Relaxed structures: Ca2AlGeP

In Ca2AlGeP, every Ca atom was replaced by Mg, Sr or Ba. Each began in the structure of Ca2AlGeP, and the atoms and the lattice relaxed within its symmetry.

Ca2AlGeP (P21/m), relaxed in PBEsol:
{"group": "P2_1/m", "cell": {"a": 6.598, "b": 4.193, "c": 8.42, "beta": 94.78}, "sites": [["Al", "2e", 0.4769, 0.25, 0.3634], ["Ca", "2e", 0.1447, 0.75, 0.3539], ["Ca", "2e", 0.2378, 0.75, 0.9147], ["Ge", "2e", 0.3, 0.25, 0.6284], ["P", "2e", 0.2253, 0.25, 0.1393]]}

Mg2AlGeP (P21/m), relaxed in PBEsol:
{"group": "P2_1/m", "cell": {"a": 6.64, "b": 3.852, "c": 7.746, "beta": 93.54}, "sites": [["Al", "2e", 0.4734, 0.25, 0.3521], ["Ge", "2e", 0.2786, 0.25, 0.632], ["Mg", "2e", 0.1242, 0.75, 0.3489], ["Mg", "2e", 0.1927, 0.75, 0.9076], ["P", "2e", 0.208, 0.25, 0.1325]]}

Sr2AlGeP (P21/m), relaxed in PBEsol:
{"group": "P2_1/m", "cell": {"a": 6.75, "b": 4.396, "c": 8.867, "beta": 94.73}, "sites": [["Al", "2e", 0.4764, 0.25, 0.3654], ["Ge", "2e", 0.3147, 0.25, 0.6217], ["P", "2e", 0.2411, 0.25, 0.1425], ["Sr", "2e", 0.1467, 0.75, 0.3561], ["Sr", "2e", 0.2505, 0.75, 0.9143]]}

Ba2AlGeP (P21/m), relaxed in PBEsol:
{"group": "P2_1/m", "cell": {"a": 7.08, "b": 4.536, "c": 9.198, "beta": 95.04}, "sites": [["Al", "2e", 0.4741, 0.25, 0.3663], ["Ba", "2e", 0.1454, 0.75, 0.3637], ["Ba", "2e", 0.2567, 0.75, 0.9125], ["Ge", "2e", 0.3286, 0.25, 0.6176], ["P", "2e", 0.2524, 0.25, 0.148]]}

Sr2AlGeP (P21/m), held on the lattice of Ca2AlGeP, relaxed in r2SCAN:
{"group": "P2_1/m", "cell": {"a": 6.619, "b": 4.223, "c": 8.526, "beta": 94.49}, "sites": [["Al", "2e", 0.4738, 0.25, 0.3665], ["Ge", "2e", 0.3154, 0.25, 0.6278], ["P", "2e", 0.236, 0.25, 0.1434], ["Sr", "2e", 0.1399, 0.75, 0.3618], ["Sr", "2e", 0.2497, 0.75, 0.9115]]}

Sr2AlGeP (P21/m), held on the lattice of Ca2AlGeP, relaxed in PBEsol:
{"group": "P2_1/m", "cell": {"a": 6.587, "b": 4.197, "c": 8.425, "beta": 94.75}, "sites": [["Al", "2e", 0.4716, 0.25, 0.3663], ["Ge", "2e", 0.3153, 0.25, 0.6317], ["P", "2e", 0.2293, 0.25, 0.1424], ["Sr", "2e", 0.1396, 0.75, 0.3632], ["Sr", "2e", 0.2507, 0.75, 0.9119]]}
